Relaxed structures: NiCoSi4

One point defect at a time was put into NiCoSi4: Co vacancy; Ni-on-Co antisite. The perfect cell has 24 atoms. Its lattice was held, and the atoms relaxed.

A neutral Ni-on-Co antisite in NiCoSi4 (R-3m), 24-atom cell, relaxed in PBE (VASP):
{"group": "R-3m", "cell": {"a": 7.605, "c": 18.674}, "sites": [["Co", "9e", 0, 0.5, 0], ["Ni", "3a", 0, 0, 0], ["Ni", "3b", 0, 0, 0.5], ["Ni", "9d", 0, 0.5, 0.5], ["Si", "6c", 0, 0, 0.1244], ["Si", "6c", 0, 0, 0.3736], ["Si", "18h", 0.0013, 0.5007, 0.123], ["Si", "18h", 0.0041, 0.502, 0.3736]]}
